Relaxed structures: MgPd7As2Te2

One point defect at a time was put into MgPd7As2Te2: As-on-Pd antisite (12-fold site); Te-on-Pd antisite (6-fold site). The perfect cell has 24 atoms. Its lattice was held, and the atoms relaxed.

MgPd7As2Te2 (I4/mmm), relaxed in PBEsol:
{"group": "I4/mmm", "cell": {"a": 3.906, "c": 29.317}, "sites": [["As", "4e", 0, 0, 0.3821], ["Mg", "2a", 0, 0, 0], ["Pd", "2b", 0, 0, 0.5], ["Pd", "4e", 0, 0, 0.2993], ["Pd", "8g", 0, 0.5, 0.0688], ["Te", "4e", 0, 0, 0.2078]]}

A neutral As-on-Pd antisite (12-fold site) in MgPd7As2Te2 (I4/mmm), 24-atom cell, relaxed in r2SCAN:
{"group": "Cmmm", "cell": {"a": 5.578, "b": 29.418, "c": 5.578}, "sites": [["As", "2d", 0, 0, 0.5], ["As", "4i", 0, 0.3835, 0], ["As", "4j", 0, 0.1191, 0.5], ["Mg", "2a", 0, 0, 0], ["Mg", "2c", 0, 0.5, 0.5], ["Pd", "2b", 0, 0.5, 0], ["Pd", "4i", 0, 0.3, 0], ["Pd", "4j", 0, 0.202, 0.5], ["Pd", "16r", 0.25, 0.4317, 0.25], ["Te", "4i", 0, 0.2081, 0], ["Te", "4j", 0, 0.2939, 0.5]]}

A neutral As-on-Pd antisite (12-fold site) in MgPd7As2Te2 (I4/mmm), 24-atom cell, relaxed in PBEsol:
{"group": "Cmmm", "cell": {"a": 5.524, "b": 29.317, "c": 5.524}, "sites": [["As", "2d", 0, 0, 0.5], ["As", "4i", 0, 0.3827, 0], ["As", "4j", 0, 0.1194, 0.5], ["Mg", "2a", 0, 0, 0], ["Mg", "2c", 0, 0.5, 0.5], ["Pd", "2b", 0, 0.5, 0], ["Pd", "4i", 0, 0.3, 0], ["Pd", "4j", 0, 0.202, 0.5], ["Pd", "16r", 0.25, 0.4317, 0.25], ["Te", "4i", 0, 0.2085, 0], ["Te", "4j", 0, 0.2934, 0.5]]}

A neutral Te-on-Pd antisite (6-fold site) in MgPd7As2Te2 (I4/mmm), 24-atom cell, relaxed in r2SCAN:
24
Lattice="-3.9445 3.9445 0 -3.9445 -3.9445 0 1.9722 1.9722 14.7092" pbc="T T T"
Pd -1.972 -1.972 0.047
Mg -3.944 0 0.043
Mg 0 0 0.039
Pd -1.972 1.972 0.032
Pd -3.946 -1.975 2.036
Pd -5.919 -0.001 2.036
Pd -1.97 0.001 2.036
Pd -3.943 1.975 2.036
As -1.972 -1.972 3.456
As -1.972 1.972 3.456
Te -3.944 0 5.613
Pd -1.972 -1.972 5.877
Pd -1.972 1.972 5.877
Te 0 0 6.085
Te -1.972 -1.972 8.63
Te -3.944 0 8.593
Te -1.972 1.972 8.63
Pd 0 0 8.837
As 0 0 11.293
As -3.944 0 11.415
Pd -1.953 0.001 12.757
Pd -3.944 1.992 12.757
Pd -0.001 1.953 12.757
Pd -1.992 3.944 12.757

A neutral Te-on-Pd antisite (6-fold site) in MgPd7As2Te2 (I4/mmm), 24-atom cell, relaxed in PBEsol:
24
Lattice="-3.9059 3.9059 0 -3.9059 -3.9059 0 1.953 1.953 14.6587" pbc="T T T"
Pd -1.953 -1.953 0.048
Mg -3.906 0 0.043
Mg 0 0 0.04
Pd -1.953 1.953 0.039
Pd -3.907 -1.956 2.041
Pd -5.862 -0.001 2.041
Pd -1.95 0.001 2.041
Pd -3.905 1.956 2.041
As -1.953 -1.953 3.473
As -1.953 1.953 3.472
Te -3.906 0 5.512
Pd -1.953 -1.953 5.887
Pd -1.953 1.953 5.886
Te 0 0 6.098
Te -3.906 0 8.472
Te -1.953 -1.953 8.62
Te -1.953 1.953 8.619
Pd 0 0 8.817
As 0 0 11.25
As -3.906 0 11.326
Pd -1.941 0.001 12.706
Pd -0.001 1.941 12.706
Pd -3.905 1.965 12.706
Pd -1.965 3.905 12.706
